Relaxed structures: ZrO2

In ZrO2, every Zr atom was replaced by Ti or Hf. Each began in the structure of ZrO2, and the atoms and the lattice relaxed within its symmetry.

ZrO2 (Fm-3m), unstable to distortion according to a learned potential, relaxed in MS2 (VASP):
{"group": "Fm-3m", "cell": {"a": 5.087}, "sites": [["O", "8c", 0.25, 0.25, 0.25], ["Zr", "4a", 0, 0, 0]]}

TiO2 (Fm-3m), unstable to distortion according to a learned potential, relaxed in MS2 (VASP):
{"group": "Fm-3m", "cell": {"a": 4.803}, "sites": [["O", "8c", 0.25, 0.25, 0.25], ["Ti", "4a", 0, 0, 0]]}

HfO2 (Fm-3m), unstable to distortion according to a learned potential, relaxed in MS2 (VASP):
{"group": "Fm-3m", "cell": {"a": 5.025}, "sites": [["Hf", "4a", 0, 0, 0], ["O", "8c", 0.25, 0.25, 0.25]]}

TiO2 (Fm-3m), held on the lattice of ZrO2, relaxed in r2SCAN (VASP):
{"group": "Fm-3m", "cell": {"a": 5.092}, "sites": [["O", "8c", 0.25, 0.25, 0.25], ["Ti", "4a", 0, 0, 0]]}

TiO2 (Fm-3m), held on the lattice of ZrO2, relaxed in LDA (GPAW):
{"group": "Fm-3m", "cell": {"a": 5.007}, "sites": [["O", "8c", 0.25, 0.25, 0.25], ["Ti", "4a", 0, 0, 0]]}

TiO2 (Fm-3m), held on the lattice of ZrO2, relaxed in MS2 (VASP):
{"group": "Fm-3m", "cell": {"a": 5.087}, "sites": [["O", "8c", 0.25, 0.25, 0.25], ["Ti", "4a", 0, 0, 0]]}
